Relaxed structures: TaNbC2

In TaNbC2, every Ta atom was replaced by Ti, V, Zr or Hf. Each began in the structure of TaNbC2, and the atoms and the lattice relaxed within its symmetry.

TiNbC2 (R-3m), relaxed in r2SCAN (VASP):
{"group": "R-3m", "cell": {"a": 3.122, "c": 30.51}, "sites": [["C", "3a", 0, 0, 0], ["C", "3b", 0, 0, 0.5], ["C", "6c", 0, 0, 0.2519], ["Nb", "6c", 0, 0, 0.1238], ["Ti", "6c", 0, 0, 0.3736]]}

TiNbC2 (R-3m), relaxed in PBEsol (VASP):
{"group": "R-3m", "cell": {"a": 3.098, "c": 30.252}, "sites": [["C", "3a", 0, 0, 0], ["C", "3b", 0, 0, 0.5], ["C", "6c", 0, 0, 0.2521], ["Nb", "6c", 0, 0, 0.1236], ["Ti", "6c", 0, 0, 0.3735]]}

VNbC2 (R-3m), relaxed in r2SCAN (VASP):
{"group": "R-3m", "cell": {"a": 3.069, "c": 29.791}, "sites": [["C", "3a", 0, 0, 0], ["C", "3b", 0, 0, 0.5], ["C", "6c", 0, 0, 0.2554], ["Nb", "6c", 0, 0, 0.1223], ["V", "6c", 0, 0, 0.3722]]}

VNbC2 (R-3m), relaxed in PBEsol (VASP):
{"group": "R-3m", "cell": {"a": 3.048, "c": 29.55}, "sites": [["C", "3a", 0, 0, 0], ["C", "3b", 0, 0, 0.5], ["C", "6c", 0, 0, 0.2557], ["Nb", "6c", 0, 0, 0.1221], ["V", "6c", 0, 0, 0.3723]]}

ZrNbC2 (R-3m), relaxed in r2SCAN (VASP):
{"group": "R-3m", "cell": {"a": 3.248, "c": 31.812}, "sites": [["C", "3a", 0, 0, 0], ["C", "3b", 0, 0, 0.5], ["C", "6c", 0, 0, 0.2463], ["Nb", "6c", 0, 0, 0.1271], ["Zr", "6c", 0, 0, 0.3765]]}

ZrNbC2 (R-3m), relaxed in PBEsol (VASP):
{"group": "R-3m", "cell": {"a": 3.221, "c": 31.581}, "sites": [["C", "3a", 0, 0, 0], ["C", "3b", 0, 0, 0.5], ["C", "6c", 0, 0, 0.2463], ["Nb", "6c", 0, 0, 0.127], ["Zr", "6c", 0, 0, 0.3765]]}

HfNbC2 (R-3m), relaxed in r2SCAN (VASP):
{"group": "R-3m", "cell": {"a": 3.223, "c": 31.519}, "sites": [["C", "3a", 0, 0, 0], ["C", "3b", 0, 0, 0.5], ["C", "6c", 0, 0, 0.2478], ["Hf", "6c", 0, 0, 0.376], ["Nb", "6c", 0, 0, 0.1268]]}

HfNbC2 (R-3m), relaxed in PBEsol (VASP):
{"group": "R-3m", "cell": {"a": 3.2, "c": 31.33}, "sites": [["C", "3a", 0, 0, 0], ["C", "3b", 0, 0, 0.5], ["C", "6c", 0, 0, 0.2476], ["Hf", "6c", 0, 0, 0.3761], ["Nb", "6c", 0, 0, 0.1267]]}

HfNbC2 (R-3m), held on the lattice of TaNbC2, relaxed in r2SCAN (VASP):
{"group": "R-3m", "cell": {"a": 3.164, "c": 31.001}, "sites": [["C", "3a", 0, 0, 0], ["C", "3b", 0, 0, 0.5], ["C", "6c", 0, 0, 0.2478], ["Hf", "6c", 0, 0, 0.376], ["Nb", "6c", 0, 0, 0.1266]]}

HfNbC2 (R-3m), held on the lattice of TaNbC2, relaxed in PBEsol (VASP):
{"group": "R-3m", "cell": {"a": 3.144, "c": 30.803}, "sites": [["C", "3a", 0, 0, 0], ["C", "3b", 0, 0, 0.5], ["C", "6c", 0, 0, 0.2477], ["Hf", "6c", 0, 0, 0.376], ["Nb", "6c", 0, 0, 0.1266]]}
